Relaxed structures: CuZnHgBSe4

A uniaxial stress strained CuZnHgBSe4 along [100]. Positive strain is tensile. Indices refer to the conventional cell of the ordered crystal (I-4). The atoms and the rest of the lattice relaxed, so that the only stress is the imposed one.

CuZnHgBSe4 (I-4), relaxed in PBEsol (VASP):
{"group": "I-4", "cell": {"a": 5.627, "c": 10.392}, "sites": [["B", "2d", 0, 0.5, 0.75], ["Cu", "2a", 0, 0, 0], ["Hg", "2c", 0, 0.5, 0.25], ["Se", "8g", 0.2001, 0.2901, 0.873], ["Zn", "2b", 0, 0, 0.5]]}

CuZnHgBSe4 (I-4), -1% uniaxial strain along [100], relaxed in HSE06 (VASP):
{"group": "C2", "cell": {"a": 7.971, "b": 10.596, "c": 5.601, "beta": 134.64}, "sites": [["B", "2b", 0, 0.75, 0.5], ["Cu", "2a", 0, 0.0009, 0], ["Hg", "2b", 0, 0.2498, 0.5], ["Se", "4c", 0.2014, 0.8706, 0.4933], ["Se", "4c", 0.2073, 0.6294, 0.9091], ["Zn", "2a", 0, 0.4993, 0]]}

CuZnHgBSe4 (I-4), -1% uniaxial strain along [100], relaxed in PBEsol (VASP):
{"group": "C2", "cell": {"a": 7.931, "b": 10.439, "c": 5.571, "beta": 134.61}, "sites": [["B", "2b", 0, 0.75, 0.5], ["Cu", "2a", 0, 0.0011, 0], ["Hg", "2b", 0, 0.2498, 0.5], ["Se", "4c", 0.1999, 0.8729, 0.4893], ["Se", "4c", 0.2095, 0.6271, 0.91], ["Zn", "2a", 0, 0.499, 0]]}

CuZnHgBSe4 (I-4), -1% uniaxial strain along [100], relaxed in r2SCAN (VASP):
{"group": "C2", "cell": {"a": 7.994, "b": 10.475, "c": 5.615, "beta": 134.61}, "sites": [["B", "2b", 0, 0.7501, 0.5], ["Cu", "2a", 0, 0.0012, 0], ["Hg", "2b", 0, 0.2498, 0.5], ["Se", "4c", 0.2003, 0.8726, 0.4911], ["Se", "4c", 0.208, 0.6275, 0.909], ["Zn", "2a", 0, 0.4989, 0]]}

CuZnHgBSe4 (I-4), -0.5% uniaxial strain along [100], relaxed in HSE06 (VASP):
{"group": "C2", "cell": {"a": 7.984, "b": 10.574, "c": 5.63, "beta": 134.83}, "sites": [["B", "2b", 0, 0.75, 0.5], ["Cu", "2a", 0, 0.0004, 0], ["Hg", "2b", 0, 0.2499, 0.5], ["Se", "4c", 0.2015, 0.8706, 0.4937], ["Se", "4c", 0.2074, 0.6294, 0.9091], ["Zn", "2a", 0, 0.4997, 0]]}

CuZnHgBSe4 (I-4), -0.5% uniaxial strain along [100], relaxed in PBEsol (VASP):
{"group": "C2", "cell": {"a": 7.945, "b": 10.416, "c": 5.599, "beta": 134.81}, "sites": [["B", "2b", 0, 0.75, 0.5], ["Cu", "2a", 0, 0.0006, 0], ["Hg", "2b", 0, 0.2499, 0.5], ["Se", "4c", 0.2, 0.873, 0.4897], ["Se", "4c", 0.2097, 0.627, 0.9101], ["Zn", "2a", 0, 0.4995, 0]]}

CuZnHgBSe4 (I-4), -0.5% uniaxial strain along [100], relaxed in r2SCAN (VASP):
{"group": "C2", "cell": {"a": 8.007, "b": 10.452, "c": 5.644, "beta": 134.8}, "sites": [["B", "2b", 0, 0.75, 0.5], ["Cu", "2a", 0, 0.0006, 0], ["Hg", "2b", 0, 0.2499, 0.5], ["Se", "4c", 0.2004, 0.8727, 0.4916], ["Se", "4c", 0.2082, 0.6274, 0.909], ["Zn", "2a", 0, 0.4994, 0]]}

CuZnHgBSe4 (I-4), +0.5% uniaxial strain along [100], relaxed in HSE06 (VASP):
{"group": "C2", "cell": {"a": 8.011, "b": 10.529, "c": 5.644, "beta": 134.78}, "sites": [["B", "2b", 0, 0.25, 0.5], ["Cu", "2a", 0, 0.9994, 0], ["Hg", "2b", 0, 0.7502, 0.5], ["Se", "4c", 0.2014, 0.1292, 0.4937], ["Se", "4c", 0.2071, 0.3707, 0.9088], ["Zn", "2a", 0, 0.5005, 0]]}

CuZnHgBSe4 (I-4), +0.5% uniaxial strain along [100], relaxed in PBEsol (VASP):
{"group": "C2", "cell": {"a": 7.971, "b": 10.368, "c": 5.618, "beta": 134.81}, "sites": [["B", "2b", 0, 0.25, 0.5], ["Cu", "2a", 0, 0.9994, 0], ["Hg", "2b", 0, 0.7501, 0.5], ["Se", "4c", 0.1999, 0.1269, 0.4898], ["Se", "4c", 0.2096, 0.3731, 0.9098], ["Zn", "2a", 0, 0.5005, 0]]}

CuZnHgBSe4 (I-4), +0.5% uniaxial strain along [100], relaxed in r2SCAN (VASP):
{"group": "C2", "cell": {"a": 8.035, "b": 10.405, "c": 5.663, "beta": 134.81}, "sites": [["B", "2b", 0, 0.25, 0.5], ["Cu", "2a", 0, 0.9994, 0], ["Hg", "2b", 0, 0.7501, 0.5], ["Se", "4c", 0.2003, 0.1272, 0.4917], ["Se", "4c", 0.208, 0.3728, 0.9087], ["Zn", "2a", 0, 0.5006, 0]]}

CuZnHgBSe4 (I-4), +1% uniaxial strain along [100], relaxed in HSE06 (VASP):
{"group": "C2", "cell": {"a": 8.025, "b": 10.507, "c": 5.635, "beta": 134.59}, "sites": [["B", "2b", 0, 0.2499, 0.5], ["Cu", "2a", 0, 0.999, 0], ["Hg", "2b", 0, 0.7503, 0.5], ["Se", "4c", 0.2012, 0.1292, 0.4934], ["Se", "4c", 0.2068, 0.3708, 0.9085], ["Zn", "2a", 0, 0.5009, 0]]}

CuZnHgBSe4 (I-4), +1% uniaxial strain along [100], relaxed in PBEsol (VASP):
{"group": "C2", "cell": {"a": 7.984, "b": 10.344, "c": 5.609, "beta": 134.62}, "sites": [["B", "2b", 0, 0.25, 0.5], ["Cu", "2a", 0, 0.9988, 0], ["Hg", "2b", 0, 0.7502, 0.5], ["Se", "4c", 0.1997, 0.1268, 0.4894], ["Se", "4c", 0.2092, 0.3731, 0.9095], ["Zn", "2a", 0, 0.501, 0]]}

CuZnHgBSe4 (I-4), +1% uniaxial strain along [100], relaxed in r2SCAN (VASP):
{"group": "C2", "cell": {"a": 8.048, "b": 10.382, "c": 5.655, "beta": 134.62}, "sites": [["B", "2b", 0, 0.2499, 0.5], ["Cu", "2a", 0, 0.9989, 0], ["Hg", "2b", 0, 0.7502, 0.5], ["Se", "4c", 0.2001, 0.1271, 0.4913], ["Se", "4c", 0.2077, 0.3728, 0.9084], ["Zn", "2a", 0, 0.5011, 0]]}

CuZnHgBSe4 (I-4), +1% uniaxial strain along [100], other dimensions held, relaxed in HSE06 (VASP):
{"group": "C2", "cell": {"a": 8.041, "b": 10.556, "c": 5.658, "beta": 134.71}, "sites": [["B", "2b", 0, 0.25, 0.5], ["Cu", "2a", 0, 0.9993, 0], ["Hg", "2b", 0, 0.7502, 0.5], ["Se", "4c", 0.2014, 0.1294, 0.4938], ["Se", "4c", 0.2068, 0.3706, 0.9085], ["Zn", "2a", 0, 0.5006, 0]]}

CuZnHgBSe4 (I-4), +1% uniaxial strain along [100], other dimensions held, relaxed in PBEsol (VASP):
{"group": "C2", "cell": {"a": 7.998, "b": 10.393, "c": 5.627, "beta": 134.71}, "sites": [["B", "2b", 0, 0.25, 0.5], ["Cu", "2a", 0, 0.9991, 0], ["Hg", "2b", 0, 0.7502, 0.5], ["Se", "4c", 0.1997, 0.127, 0.4896], ["Se", "4c", 0.2093, 0.373, 0.9095], ["Zn", "2a", 0, 0.5007, 0]]}

CuZnHgBSe4 (I-4), +1% uniaxial strain along [100], other dimensions held, relaxed in r2SCAN (VASP):
{"group": "C2", "cell": {"a": 8.062, "b": 10.43, "c": 5.672, "beta": 134.71}, "sites": [["B", "2b", 0, 0.25, 0.5], ["Cu", "2a", 0, 0.9992, 0], ["Hg", "2b", 0, 0.7502, 0.5], ["Se", "4c", 0.2001, 0.1273, 0.4916], ["Se", "4c", 0.2078, 0.3727, 0.9084], ["Zn", "2a", 0, 0.5008, 0]]}
